Relaxed structures: Cu4Zr2Se3S3

In Cu4Zr2Se3S3, every Cu atom was replaced by Li, Na, Ag or Au. Each began in the structure of Cu4Zr2Se3S3, and the atoms and the lattice relaxed within its symmetry.

Cu4Zr2Se3S3 (Cm), relaxed in PBEsol (our DFT code):
{"group": "Cm", "cell": {"a": 18.85, "b": 3.755, "c": 6.61, "beta": 97.89}, "sites": [["Cu", "2a", 0.0481, 0, 0.1664], ["Cu", "2a", 0.2106, 0.5, 0.4266], ["Cu", "2a", 0.2951, 0, 0.5446], ["Cu", "2a", 0.4512, 0.5, 0.8449], ["S", "2a", 0.0893, 0.5, 0.3408], ["S", "2a", 0.2431, 0, 0.216], ["S", "2a", 0.4121, 0, 0.6691], ["Se", "2a", 0.0785, 0, 0.8114], ["Se", "2a", 0.254, 0.5, 0.7787], ["Se", "2a", 0.4198, 0.5, 0.1964], ["Zr", "2a", 0.1474, 0.5, 0.0342], ["Zr", "2a", 0.3507, 0, 0.9709]]}

Cu4Zr2Se3S3 (Cm), relaxed in vdW-DF2 (VASP):
{"group": "Cm", "cell": {"a": 19.583, "b": 3.962, "c": 7.324, "beta": 100.32}, "sites": [["Cu", "2a", 0.0474, 0, 0.1692], ["Cu", "2a", 0.2025, 0.5, 0.4809], ["Cu", "2a", 0.3069, 0, 0.4787], ["Cu", "2a", 0.4518, 0.5, 0.8401], ["S", "2a", 0.0904, 0.5, 0.3306], ["S", "2a", 0.2449, 0, 0.1936], ["S", "2a", 0.4082, 0, 0.6816], ["Se", "2a", 0.0832, 0, 0.8427], ["Se", "2a", 0.2504, 0.5, 0.8006], ["Se", "2a", 0.4155, 0.5, 0.1693], ["Zr", "2a", 0.1514, 0.5, 0.0595], ["Zr", "2a", 0.3473, 0, 0.9531]]}

Cu4Zr2Se3S3 (Cm), relaxed in PBEsol0+SOC (our DFT code):
{"group": "Cm", "cell": {"a": 18.838, "b": 3.773, "c": 6.644, "beta": 96.87}, "sites": [["Cu", "2a", 0.0469, 0, 0.1598], ["Cu", "2a", 0.2031, 0.5, 0.4632], ["Cu", "2a", 0.2916, 0, 0.5646], ["Cu", "2a", 0.4536, 0.5, 0.8298], ["S", "2a", 0.087, 0.5, 0.3312], ["S", "2a", 0.2577, 0.5, 0.7854], ["S", "2a", 0.4119, 0, 0.6593], ["Se", "2a", 0.0837, 0, 0.8133], ["Se", "2a", 0.2451, 0, 0.2202], ["Se", "2a", 0.4179, 0.5, 0.1787], ["Zr", "2a", 0.1497, 0.5, 0.0358], ["Zr", "2a", 0.3518, 0, 0.9587]]}

Cu4Zr2Se3S3 (Cm), relaxed in WC (SIESTA):
{"group": "Cm", "cell": {"a": 18.856, "b": 3.77, "c": 6.601, "beta": 97.16}, "sites": [["Cu", "2a", 0.0473, 0, 0.1538], ["Cu", "2a", 0.2028, 0.5, 0.4613], ["Cu", "2a", 0.2897, 0, 0.5738], ["Cu", "2a", 0.4537, 0.5, 0.8316], ["S", "2a", 0.086, 0.5, 0.3312], ["S", "2a", 0.2582, 0.5, 0.788], ["S", "2a", 0.4121, 0, 0.6566], ["Se", "2a", 0.0834, 0, 0.7961], ["Se", "2a", 0.2451, 0, 0.2183], ["Se", "2a", 0.4192, 0.5, 0.1948], ["Zr", "2a", 0.1488, 0.5, 0.029], ["Zr", "2a", 0.3537, 0, 0.9656]]}

Li4Zr2Se3S3 (Cm), relaxed in r2SCAN (our DFT code):
{"group": "Cm", "cell": {"a": 19.648, "b": 3.845, "c": 7.04, "beta": 90.08}, "sites": [["Li", "2a", 0.03, 0, 0.7903], ["Li", "2a", 0.1328, 0.5, 0.3583], ["Li", "2a", 0.3567, 0, 0.6264], ["Li", "2a", 0.4715, 0.5, 0.2024], ["S", "2a", 0.0843, 0.5, 0.6603], ["S", "2a", 0.2428, 0, 0.7932], ["S", "2a", 0.4204, 0, 0.3392], ["Se", "2a", 0.0989, 0, 0.1169], ["Se", "2a", 0.2581, 0.5, 0.2387], ["Se", "2a", 0.4001, 0.5, 0.8748], ["Zr", "2a", 0.1672, 0.5, 0.908], ["Zr", "2a", 0.3372, 0, 0.0913]]}

Li4Zr2Se3S3 (Cm), relaxed in PBEsol0+SOC (our DFT code):
{"group": "Cm", "cell": {"a": 19.592, "b": 3.784, "c": 6.773, "beta": 93.81}, "sites": [["Li", "2a", 0.026, 0, 0.7849], ["Li", "2a", 0.1435, 0.5, 0.3798], ["Li", "2a", 0.3433, 0, 0.5926], ["Li", "2a", 0.4753, 0.5, 0.2082], ["S", "2a", 0.0796, 0.5, 0.6555], ["S", "2a", 0.2376, 0, 0.7889], ["S", "2a", 0.4253, 0, 0.3472], ["Se", "2a", 0.1021, 0, 0.1288], ["Se", "2a", 0.2651, 0.5, 0.251], ["Se", "2a", 0.3966, 0.5, 0.8629], ["Zr", "2a", 0.1655, 0.5, 0.9161], ["Zr", "2a", 0.34, 0, 0.0843]]}

Na4Zr2Se3S3 (Cm), relaxed in vdW-DF2 (VASP):
{"group": "Cm", "cell": {"a": 22.166, "b": 3.926, "c": 7.176, "beta": 105.11}, "sites": [["Na", "2a", 0.0029, 0, 0.2827], ["Na", "2a", 0.1735, 0.5, 0.413], ["Na", "2a", 0.3306, 0, 0.5898], ["Na", "2a", 0.4954, 0.5, 0.7185], ["S", "2a", 0.0768, 0.5, 0.5987], ["S", "2a", 0.2735, 0.5, 0.2173], ["S", "2a", 0.422, 0, 0.4041], ["Se", "2a", 0.1117, 0, 0.0931], ["Se", "2a", 0.2269, 0, 0.7635], ["Se", "2a", 0.3893, 0.5, 0.9145], ["Zr", "2a", 0.1579, 0.5, 0.8939], ["Zr", "2a", 0.3394, 0, 0.1109]]}

Na4Zr2Se3S3 (Cm), relaxed in r2SCAN (our DFT code):
{"group": "Cm", "cell": {"a": 21.859, "b": 3.836, "c": 7.059, "beta": 106.54}, "sites": [["Na", "2a", 0.0044, 0, 0.2822], ["Na", "2a", 0.171, 0.5, 0.4138], ["Na", "2a", 0.3264, 0, 0.5863], ["Na", "2a", 0.4968, 0.5, 0.7143], ["S", "2a", 0.0784, 0.5, 0.5907], ["S", "2a", 0.2268, 0, 0.7836], ["S", "2a", 0.4224, 0, 0.4058], ["Se", "2a", 0.1122, 0, 0.0826], ["Se", "2a", 0.273, 0.5, 0.2346], ["Se", "2a", 0.3869, 0.5, 0.9108], ["Zr", "2a", 0.1613, 0.5, 0.8918], ["Zr", "2a", 0.3405, 0, 0.1036]]}

Na4Zr2Se3S3 (Cm), relaxed in HSE06 (our DFT code):
{"group": "Cm", "cell": {"a": 21.844, "b": 3.829, "c": 7.094, "beta": 106.68}, "sites": [["Na", "2a", 0.0026, 0, 0.2862], ["Na", "2a", 0.1731, 0.5, 0.413], ["Na", "2a", 0.3297, 0, 0.5883], ["Na", "2a", 0.4962, 0.5, 0.718], ["S", "2a", 0.0781, 0.5, 0.596], ["S", "2a", 0.2728, 0.5, 0.2131], ["S", "2a", 0.4209, 0, 0.4076], ["Se", "2a", 0.1134, 0, 0.087], ["Se", "2a", 0.2273, 0, 0.7667], ["Se", "2a", 0.3877, 0.5, 0.9198], ["Zr", "2a", 0.1599, 0.5, 0.8963], ["Zr", "2a", 0.3383, 0, 0.108]]}

Na4Zr2Se3S3 (Cm), relaxed in PBEsol0+SOC (our DFT code):
{"group": "Cm", "cell": {"a": 21.686, "b": 3.788, "c": 7.027, "beta": 106.95}, "sites": [["Na", "2a", 0.0031, 0, 0.2859], ["Na", "2a", 0.1736, 0.5, 0.4143], ["Na", "2a", 0.3287, 0, 0.5852], ["Na", "2a", 0.4959, 0.5, 0.7182], ["S", "2a", 0.0779, 0.5, 0.5935], ["S", "2a", 0.2728, 0.5, 0.2142], ["S", "2a", 0.4214, 0, 0.4103], ["Se", "2a", 0.1135, 0, 0.0884], ["Se", "2a", 0.2274, 0, 0.7669], ["Se", "2a", 0.3874, 0.5, 0.9183], ["Zr", "2a", 0.1599, 0.5, 0.8969], ["Zr", "2a", 0.3385, 0, 0.1078]]}

Ag4Zr2Se3S3 (Cm), relaxed in vdW-DF2 (VASP):
{"group": "Cm", "cell": {"a": 20.611, "b": 4.038, "c": 7.779, "beta": 95.18}, "sites": [["Ag", "2a", 0.0226, 0, 0.2369], ["Ag", "2a", 0.1863, 0.5, 0.5434], ["Ag", "2a", 0.3085, 0, 0.4733], ["Ag", "2a", 0.4721, 0.5, 0.8501], ["S", "2a", 0.1001, 0.5, 0.297], ["S", "2a", 0.2614, 0.5, 0.8147], ["S", "2a", 0.4084, 0, 0.6799], ["Se", "2a", 0.1025, 0, 0.8284], ["Se", "2a", 0.2419, 0, 0.1754], ["Se", "2a", 0.3956, 0.5, 0.1435], ["Zr", "2a", 0.1581, 0.5, 0.0296], ["Zr", "2a", 0.3426, 0, 0.9279]]}

Ag4Zr2Se3S3 (Cm), relaxed in r2SCAN (our DFT code):
{"group": "Cm", "cell": {"a": 19.703, "b": 3.916, "c": 7.187, "beta": 90.65}, "sites": [["Ag", "2a", 0.0339, 0, 0.1644], ["Ag", "2a", 0.1803, 0.5, 0.5561], ["Ag", "2a", 0.2929, 0, 0.5238], ["Ag", "2a", 0.4694, 0.5, 0.8083], ["S", "2a", 0.0868, 0.5, 0.3306], ["S", "2a", 0.2665, 0.5, 0.8082], ["S", "2a", 0.4141, 0, 0.6441], ["Se", "2a", 0.1055, 0, 0.8341], ["Se", "2a", 0.2418, 0, 0.1969], ["Se", "2a", 0.401, 0.5, 0.146], ["Zr", "2a", 0.1577, 0.5, 0.0571], ["Zr", "2a", 0.3501, 0, 0.9303]]}

Ag4Zr2Se3S3 (Cm), relaxed in HSE06 (our DFT code):
{"group": "Cm", "cell": {"a": 19.765, "b": 3.911, "c": 7.41, "beta": 92.57}, "sites": [["Ag", "2a", 0.0326, 0, 0.1879], ["Ag", "2a", 0.2101, 0.5, 0.4793], ["Ag", "2a", 0.3313, 0, 0.4138], ["Ag", "2a", 0.463, 0.5, 0.8368], ["S", "2a", 0.0904, 0.5, 0.3473], ["S", "2a", 0.2344, 0, 0.1903], ["S", "2a", 0.4039, 0, 0.6856], ["Se", "2a", 0.0964, 0, 0.8647], ["Se", "2a", 0.2541, 0.5, 0.81], ["Se", "2a", 0.3958, 0.5, 0.1629], ["Zr", "2a", 0.1506, 0.5, 0.0716], ["Zr", "2a", 0.3374, 0, 0.9498]]}

Ag4Zr2Se3S3 (Cm), relaxed in PBEsol0+SOC (our DFT code):
{"group": "Cm", "cell": {"a": 19.423, "b": 3.871, "c": 7.048, "beta": 90.29}, "sites": [["Ag", "2a", 0.031, 0, 0.8064], ["Ag", "2a", 0.2062, 0.5, 0.5268], ["Ag", "2a", 0.3211, 0, 0.5568], ["Ag", "2a", 0.4658, 0.5, 0.1646], ["S", "2a", 0.084, 0.5, 0.6385], ["S", "2a", 0.2328, 0, 0.8064], ["S", "2a", 0.4155, 0, 0.3342], ["Se", "2a", 0.0993, 0, 0.1477], ["Se", "2a", 0.2585, 0.5, 0.1994], ["Se", "2a", 0.3939, 0.5, 0.8318], ["Zr", "2a", 0.1491, 0.5, 0.9293], ["Zr", "2a", 0.3427, 0, 0.0583]]}

Au4Zr2Se3S3 (Cm), relaxed in vdW-DF2 (VASP):
{"group": "Cm", "cell": {"a": 20.005, "b": 4.042, "c": 8.466, "beta": 103.39}, "sites": [["Au", "2a", 0.0402, 0, 0.2136], ["Au", "2a", 0.1955, 0.5, 0.5489], ["Au", "2a", 0.3098, 0, 0.4471], ["Au", "2a", 0.4608, 0.5, 0.88], ["S", "2a", 0.1193, 0.5, 0.2851], ["S", "2a", 0.2511, 0.5, 0.8316], ["S", "2a", 0.3899, 0, 0.7028], ["Se", "2a", 0.0867, 0, 0.8167], ["Se", "2a", 0.2469, 0, 0.1538], ["Se", "2a", 0.4049, 0.5, 0.1599], ["Zr", "2a", 0.1515, 0.5, 0.0119], ["Zr", "2a", 0.3434, 0, 0.9486]]}

Au4Zr2Se3S3 (Cm), relaxed in r2SCAN (our DFT code):
{"group": "Cm", "cell": {"a": 19.16, "b": 3.9, "c": 8.391, "beta": 104.27}, "sites": [["Au", "2a", 0.0456, 0, 0.1256], ["Au", "2a", 0.1944, 0.5, 0.5478], ["Au", "2a", 0.3035, 0, 0.4436], ["Au", "2a", 0.4466, 0.5, 0.8306], ["S", "2a", 0.113, 0.5, 0.2962], ["S", "2a", 0.2527, 0, 0.1636], ["S", "2a", 0.3795, 0, 0.7035], ["Se", "2a", 0.0876, 0, 0.8471], ["Se", "2a", 0.2512, 0.5, 0.8393], ["Se", "2a", 0.4174, 0.5, 0.1794], ["Zr", "2a", 0.1574, 0.5, 0.047], ["Zr", "2a", 0.351, 0, 0.9762]]}

Au4Zr2Se3S3 (Cm), relaxed in HSE06 (our DFT code):
{"group": "Cm", "cell": {"a": 19.35, "b": 3.921, "c": 8.56, "beta": 105.85}, "sites": [["Au", "2a", 0.0581, 0, 0.1469], ["Au", "2a", 0.1911, 0.5, 0.5606], ["Au", "2a", 0.3109, 0, 0.4484], ["Au", "2a", 0.4447, 0.5, 0.8645], ["S", "2a", 0.1224, 0.5, 0.293], ["S", "2a", 0.2452, 0.5, 0.8381], ["S", "2a", 0.3823, 0, 0.7087], ["Se", "2a", 0.0812, 0, 0.8436], ["Se", "2a", 0.2536, 0, 0.1618], ["Se", "2a", 0.415, 0.5, 0.1472], ["Zr", "2a", 0.154, 0.5, 0.0326], ["Zr", "2a", 0.3417, 0, 0.9548]]}

Au4Zr2Se3S3 (Cm), relaxed in PBEsol0+SOC (our DFT code):
{"group": "Cm", "cell": {"a": 19.049, "b": 3.864, "c": 8.399, "beta": 105.36}, "sites": [["Au", "2a", 0.0576, 0, 0.1464], ["Au", "2a", 0.1951, 0.5, 0.5571], ["Au", "2a", 0.3056, 0, 0.4534], ["Au", "2a", 0.4451, 0.5, 0.8652], ["S", "2a", 0.1214, 0.5, 0.293], ["S", "2a", 0.2466, 0.5, 0.8374], ["S", "2a", 0.3839, 0, 0.708], ["Se", "2a", 0.08, 0, 0.8349], ["Se", "2a", 0.2522, 0, 0.1631], ["Se", "2a", 0.4166, 0.5, 0.1546], ["Zr", "2a", 0.1525, 0.5, 0.0276], ["Zr", "2a", 0.3434, 0, 0.9593]]}
